Relaxed structures: Ti2Sn2S7Te

One point defect at a time was put into Ti2Sn2S7Te: S vacancy (site 7 of 7); S-on-Sn antisite (site 2 of 2). The perfect cell has 24 atoms. Its lattice was held, and the atoms relaxed.

Ti2Sn2S7Te (Pm), relaxed in PBE+D3(BJ) (VASP):
{"group": "Pm", "cell": {"a": 6.183, "b": 3.553, "c": 11.867, "beta": 90.3}, "sites": [["S", "1a", 0.1703, 0, 0.2551], ["S", "1a", 0.503, 0, 0.4891], ["S", "1a", 0.84, 0, 0.7447], ["S", "1b", 0.3322, 0.5, 0.7429], ["S", "1b", 0.6617, 0.5, 0.2477], ["S", "1b", 0.9962, 0.5, 0.0253], ["S", "1b", 0.9967, 0.5, 0.4874], ["Sn", "1a", 0.1678, 0, 0.6136], ["Sn", "1b", 0.6681, 0.5, 0.6182], ["Te", "1a", 0.4998, 0, 0.9874], ["Ti", "1a", 0.8442, 0, 0.1436], ["Ti", "1b", 0.3199, 0.5, 0.145]]}

A neutral S vacancy (site 7 of 7) in Ti2Sn2S7Te (Pm), 24-atom cell, relaxed in PBE+D3(BJ) (VASP):
23
Lattice="0 -7.1069 0 6.1832 -3.5535 0.0163 0.0315 3.5535 11.8672" pbc="T T T"
S 6.171 -7.156 0.35
S 6.181 -3.612 0.352
Ti 0.925 -5.383 1.722
Ti 0.934 -1.828 1.749
Ti 4.175 -7.162 1.76
Ti 4.171 -3.606 1.76
S 2.064 -7.153 3.004
S 2.065 -3.62 2.973
S 5.106 -8.934 3.068
S 5.094 -5.387 3.071
S 5.965 -3.68 5.747
S 0.052 -3.528 5.826
S 3.108 -2.077 5.768
Sn 2.243 0.285 6.639
Sn 5.18 -1.76 7.288
Sn 5.335 -5.305 7.525
Sn 2.013 -3.375 7.583
S 1.214 -1.404 8.787
S 4.135 0.038 8.751
S 1.077 1.792 8.75
S 4.172 -3.526 8.898
Te 3.1 -1.825 11.75
Te 3.082 1.723 11.756

A neutral S-on-Sn antisite (site 2 of 2) in Ti2Sn2S7Te (Pm), 24-atom cell, relaxed in PBE+D3(BJ) (VASP):
24
Lattice="0 -7.1069 0 6.1832 -3.5535 0.0163 0.0315 3.5535 11.8672" pbc="T T T"
S 0.03 -3.552 0.283
S 0.03 -0.001 0.283
Ti 4.212 -7.107 1.707
Ti 0.962 -5.33 1.679
Ti 4.212 -3.553 1.707
Ti 0.974 -1.777 1.7
S 2.105 -7.099 2.931
S 2.105 -3.561 2.931
S 5.144 -8.884 3.023
S 5.136 -5.33 3.014
S 3.084 -1.777 5.842
S 6.17 -7.028 5.862
S 3.192 -5.33 5.886
S 6.17 -3.632 5.862
Sn 5.167 -1.777 7.298
S 5.151 -5.33 7.351
Sn 2.06 -3.553 7.354
Sn 2.06 0 7.354
S 4.196 -3.634 8.804
S 0.93 -1.777 8.829
S 4.196 0.08 8.804
S 1.008 1.777 8.845
Te 3.12 -5.33 11.71
Te 3.131 -1.777 11.677
